Relaxed structures: Co4PtNi

One point defect at a time was put into Co4PtNi: Pt vacancy; Co-on-Pt antisite. The perfect cell has 36 atoms. Its lattice was held, and the atoms relaxed.

A neutral Pt vacancy in Co4PtNi (P6/mmm), 36-atom cell, spin-polarized, relaxed in r2SCAN (doubtful: a reported test of magnetic order or of stability may not show what is said of it):
35
Lattice="0 7.0059 0 -6.0673 -3.503 0 0 0 9.9666" pbc="T T T"
Ni -6.058 3.494 0.104
Co -2.12 -1.212 0.985
Co -3.927 2.273 1.004
Co -0.002 2.44 0.953
Co -6.063 1.358 1.531
Co -1.805 1.047 1.602
Co -4.221 4.565 1.551
Pt -4.043 -0.003 2.486
Pt -2.022 3.501 2.486
Co -0.004 2.086 3.369
Co -4.212 2.427 3.441
Co -1.842 5.938 3.42
Co -3.958 -2.273 3.986
Co -2.112 1.222 4.019
Co -0.004 4.537 3.967
Ni -6.064 3.49 4.867
Ni -4.045 0.014 4.989
Ni -2.042 3.516 4.989
Co -0.007 2.311 5.844
Co -2.006 -1.147 5.889
Co -4.066 2.351 5.911
Co -4.044 -2.316 6.381
Co -2.028 1.182 6.42
Co -0.007 4.652 6.357
Pt -4.053 0.014 7.469
Pt -6.059 3.489 7.469
Pt -2.034 3.523 7.469
Co -0.009 2.347 8.518
Co -2.04 -1.159 8.556
Co -4.026 2.332 8.581
Co -4.071 -2.339 9.049
Co -0.003 4.697 9.027
Co -1.998 1.161 9.093
Ni -4.058 0.007 9.948
Ni -2.023 3.527 9.949

A neutral Pt vacancy in Co4PtNi (P6/mmm), 36-atom cell, spin-polarized, relaxed in PBEsol (doubtful: a reported test of magnetic order or of stability may not show what is said of it):
35
Lattice="0 6.8988 0 -5.9745 -3.4494 0 0 0 9.9601" pbc="T T T"
Ni -5.888 3.301 0.128
Co -0.075 2.348 0.654
Co -2.059 -1.161 1.084
Co -3.728 2.156 1.106
Co -5.917 1.215 1.415
Co -4.153 4.487 1.405
Co -1.652 0.952 1.842
Pt -3.945 -0.066 2.484
Pt -2.003 3.469 2.484
Co -5.973 -1.543 3.125
Co -4.068 2.282 3.552
Co -1.809 5.84 3.562
Co -3.939 -2.247 3.883
Co -0.003 4.307 3.861
Co -1.996 1.239 4.314
Ni -5.889 3.301 4.839
Ni -4.004 0.03 4.983
Ni -2.086 3.649 5
Co -0.133 2.234 5.496
Co -1.995 -0.962 6.025
Co -3.919 2.293 6.029
Co -4.13 -2.192 6.225
Co -0.042 4.502 6.206
Co -1.899 1.289 6.806
Pt -4.015 0.056 7.464
Pt -5.88 3.286 7.464
Pt -2.153 3.73 7.464
Co -0.167 2.289 8.122
Co -2.011 -0.969 8.703
Co -3.878 2.287 8.722
Co -4.144 -2.203 8.903
Co -0.026 4.541 8.899
Co -1.868 1.232 9.432
Ni -3.999 0.034 9.945
Ni -2.117 3.631 9.928

A neutral Co-on-Pt antisite in Co4PtNi (P6/mmm), 36-atom cell, spin-polarized, relaxed in r2SCAN:
{"group": "P6/mmm", "cell": {"a": 7.006, "c": 9.967}, "sites": [["Co", "1a", 0, 0, 0], ["Co", "12n", 0, 0.3301, 0.1267], ["Co", "12n", 0, 0.3332, 0.3686], ["Ni", "2e", 0, 0, 0.2453], ["Ni", "4h", "1/3", "2/3", 0.2498], ["Pt", "1b", 0, 0, 0.5], ["Pt", "2c", "1/3", "2/3", 0], ["Pt", "2d", "1/3", "2/3", 0.5]]}

A neutral Co-on-Pt antisite in Co4PtNi (P6/mmm), 36-atom cell, spin-polarized, relaxed in PBEsol:
{"group": "P6/mmm", "cell": {"a": 6.899, "c": 9.96}, "sites": [["Co", "1a", 0, 0, 0], ["Co", "12n", 0, 0.3302, 0.1277], ["Co", "12n", 0, 0.3331, 0.3682], ["Ni", "2e", 0, 0, 0.2448], ["Ni", "4h", "1/3", "2/3", 0.2494], ["Pt", "1b", 0, 0, 0.5], ["Pt", "2c", "1/3", "2/3", 0], ["Pt", "2d", "1/3", "2/3", 0.5]]}
